Computed properties of HfZr2S2Se4 (Cm)

The starting structure is that of ZrSe2 (P-3m1), with 1/3 of the Se replaced by S and 1/3 of the Zr replaced by Hf in one ordered arrangement.

Method
Structure relaxed by r2SCAN+D3(BJ) in our DFT code. Also run on that structure: the hybrid HSE06+D3(BJ) (our DFT code) and TM (VASP). Relaxed separately: rVV10 (our DFT code).

Computing times, on virtual CPUs of a shared AMD EPYC server
Method | k-points | One run
r2SCAN+D3(BJ) (our DFT code) | 9×9×4 | 4 min on 1 CPU
r2SCAN+D3(BJ) (VASP) | 9×9×4 | not given
rVV10 (our DFT code) | 9×9×4 | 2.7 min on 1 CPU
r2SCAN (GPAW) | 9×9×4 | not given
TM (VASP) | 9×9×4 | not given
HSE12s (our DFT code) | 9×9×4 | 98 s on 12 CPUs
HSE06+D3(BJ) (our DFT code) | 9×9×4 | 86 s on 12 CPUs
One run is the wall time to compute the 9-atom cell from scratch, at fixed geometry with those k-points, plus any analysis of its bands, orbitals and charges, which differs between methods.

The formation energy's elemental references include the S8 molecule. TM is Tao and Mo's meta-GGA, which comes from an expansion of the density matrix. TM typically makes a semiconductor's gap 1.0 eV too narrow.

Properties
Method | Band gap (eV) | Formation energy (eV/atom) | Volume per atom (Å³) | Harmonic-mean hole mass (m_e)
r2SCAN+D3(BJ) | 0.83 | −1.673 | 24.53 | 0.31
HSE06+D3(BJ) | 1.20 | n/a | n/a | 0.30
rVV10 | 0.50 | −1.434 | 25.00 | 0.37
TM | 0.63 | n/a | n/a | 0.30

In r2SCAN+D3(BJ) the gap is indirect; the valence edge is mainly Se p; the conduction edge is mainly Zr d.

Structure
The crystal is monoclinic (Cm). Its primitive cell in extended XYZ format, in Å:
9
Lattice="0 -3.7335 0 -6.8998 1.8668 -0.0819 2.4508 0 -8.5397" pbc="T T T"
S -2.282 0 -1.253
S -3.754 -1.867 -4.151
Se -2.088 -1.867 -7.4
Se -6.013 0 -1.767
Se -0.608 0 -4.538
Se 1.532 -1.867 -6.828
Zr 2.417 0 -8.54
Zr -1.558 -1.867 -2.841
Hf -2.992 0 -5.708

Hf has 2 S at 2.55 and 4 Se at 2.66 to 2.68 Å.